Relaxed structures: AlBNAs

In AlBNAs, every As atom was replaced by P or Sb. Each began in the structure of AlBNAs, and the atoms and the lattice relaxed within its symmetry.

AlBNAs (P3m1), unstable to distortion according to a learned potential, relaxed in rVV10:
{"group": "P3m1", "cell": {"a": 3.063, "c": 13.801}, "sites": [["Al", "1a", 0, 0, 0.1142], ["Al", "1a", 0, 0, 0.5013], ["As", "1b", "1/3", "2/3", 0.3625], ["As", "1b", "1/3", "2/3", 0.8596], ["B", "1a", 0, 0, 0.6611], ["B", "1a", 0, 0, 0.7793], ["N", "1c", "2/3", "1/3", 0.1211], ["N", "1c", "2/3", "1/3", 0.601]]}

AlBNP (P3m1), unstable to distortion according to a learned potential, relaxed in rVV10:
{"group": "P3m1", "cell": {"a": 3.078, "c": 12.421}, "sites": [["Al", "1a", 0, 0, 0.0949], ["Al", "1a", 0, 0, 0.4924], ["B", "1a", 0, 0, 0.6739], ["B", "1a", 0, 0, 0.8099], ["N", "1c", "2/3", "1/3", 0.0962], ["N", "1c", "2/3", "1/3", 0.6151], ["P", "1b", "1/3", "2/3", 0.361], ["P", "1b", "1/3", "2/3", 0.8567]]}

AlBNP (P3m1), held on the lattice of AlBNAs, relaxed in rVV10:
{"group": "P3m1", "cell": {"a": 3.063, "c": 13.802}, "sites": [["Al", "1a", 0, 0, 0.0718], ["Al", "1a", 0, 0, 0.5139], ["B", "1a", 0, 0, 0.6778], ["B", "1a", 0, 0, 0.8004], ["N", "1c", "2/3", "1/3", 0.0742], ["N", "1c", "2/3", "1/3", 0.6248], ["P", "1b", "1/3", "2/3", 0.3941], ["P", "1b", "1/3", "2/3", 0.843]]}
